Crystal record: Ge4SSeTe2 (C2/m)

The starting structure is that of Ge2SeTe (R-3m), with half of the Se replaced by S in one ordered arrangement.

We optimised the atoms and lattice with plane-wave LDA in VASP, keeping the symmetry. We then ran the hybrid PBEsol0 (VASP) on the result. For comparison we relaxed it with the machine-learned potential PET-OMat-S.

Computing times, on virtual CPUs of a shared server
Method | k-points | One run
LDA (VASP) | 7×7×4 | not given
rSCAN (GPAW) | 7×7×4 | 3.7 min on 4 CPUs
PBEsol0 (VASP) | 4×4×2 | not given
PET-OMat-S | n/a | under 1 s on 1 CPU
One run is the wall time to compute the 8-atom cell from scratch, at fixed geometry with those k-points, plus any analysis of its bands, orbitals and charges, which differs between methods.

A machine-learned potential finds that this structure, once disturbed, distorts and gains at least 32 meV per atom. Spin-orbit coupling is left out of the properties listed below, though the crystal holds Te. The formation energy's elemental references include the S8 molecule.

data_Ge4SSeTe2
_symmetry_space_group_name_H-M 'C2/m'
_symmetry_Int_Tables_number 12
_cell_length_a 13.173
_cell_length_b 3.997
_cell_length_c 6.925
_cell_angle_alpha 90
_cell_angle_beta 100.13
_cell_angle_gamma 90
loop_
_atom_site_label
_atom_site_fract_x
_atom_site_fract_y
_atom_site_fract_z
S1 0 0 0.5
Ge1 0.6125 0 0.3786
Ge2 0.1151 0 0.864
Se1 0 0.5 0
Te1 0.2464 0 0.2493

At 0 K, PET-OMat-S finds it unstable, with imaginary vibration at the zone centre (down to 111i cm⁻¹).

Band gap (eV): LDA gives 0.05, PBEsol0 gives 0.83
Formation energy (eV/atom): LDA gives −0.163, PET-OMat-S gives −0.118
Volume per atom (Å³): LDA gives 22.43, PET-OMat-S gives 24.24
Bulk modulus (GPa): PET-OMat-S gives 50

The LDA gap is so narrow that the bands may be crossed or inverted.